Crystal record: Ca2CdPAs (Cmc21)

Ca2CdPAs was derived from Ca2MgPAs (Cmc21) by replacing Mg by Cd.

We optimised the atoms and lattice with plane-wave r2SCAN in VASP, keeping the symmetry. We then ran the hybrid HSE06 (VASP) on the result. For comparison we relaxed it with PBEsol (VASP) and the machine-learned potential PET-MAD-S 1.6.

Computing times, on virtual CPUs of a shared Intel Xeon server
Method | k-points | One run
r2SCAN (VASP) | 6×4×6 | 4.2 min on 2 CPUs
PBEsol (VASP) | 6×4×6 | 3.8 min on 1 CPU
HSE06 (VASP) | 4×2×4 | 4.1 min on 16 CPUs
PET-MAD-S 1.6 | n/a | under 1 s on 1 CPU
One run is the wall time to compute the 10-atom cell from scratch, at fixed geometry with those k-points, plus any analysis of its bands, orbitals and charges, which differs between methods. Semilocal runs correct the energies, forces and stresses of HSE06 (VASP) for a coarse k-mesh, and a single run's time leaves them out.

The formation energy's elemental references include orthorhombic P. The HSE06 k-mesh is coarse, which can put its gap about 0.05 eV off.

The crystal is orthorhombic (Cmc21). Its primitive cell in POSCAR format:
Ca2CdPAs
1.0
4.2428 0 0
0 0 7.2522
2.1214 -8.0519 0
Cd P Ca As
2 2 4 2
Direct
0.401 0.6603 0.1979
0.599 0.1603 0.8021
0.1796 0.2579 0.6409
0.8204 0.7579 0.3591
0.0375 0.4963 0.9251
0.9625 0.9963 0.0749
0.2048 0.8546 0.5903
0.7952 0.3546 0.4097
0.4344 0.2874 0.1312
0.5656 0.7874 0.8688

At 0 K, PBEsol finds no imaginary vibration at the zone centre.

Property | r2SCAN | HSE06 | PBEsol | PET-MAD-S 1.6
Band gap (eV) | 1.52 | 1.82 | 1.11 | n/a
Formation energy (eV/atom) | −1.102 | n/a | −0.946 | −1.109
Volume per atom (Å³) | 24.78 | n/a | 23.94 | 24.56
Bulk modulus (GPa) | 51 | n/a | 51 | 49
Harmonic-mean electron mass (m_e) | 0.195 | 0.171 | n/a | n/a
Harmonic-mean hole mass (m_e) | 0.38 | 0.38 | 0.33 | n/a
Shear modulus (GPa) | 33 | n/a | 32 | 32
Debye temperature from elasticity (K) | 324 | n/a | 317 | 322

In r2SCAN the gap is direct; the valence edge is mainly As p and P p.